Relaxed structures: MnCoB2

In MnCoB2, every Mn atom was replaced by V, Fe or Hf. Each began in the structure of MnCoB2, and the atoms and the lattice relaxed within its symmetry.

VCoB2 (I-4m2), held on the lattice of MnCoB2, relaxed in PBEsol:
{"group": "I-4m2", "cell": {"a": 2.918, "c": 14.653}, "sites": [["B", "4e", 0, 0, 0.3323], ["B", "4f", 0, 0.5, 0.0995], ["Co", "4e", 0, 0, 0.1973], ["V", "4f", 0, 0.5, 0.554]]}
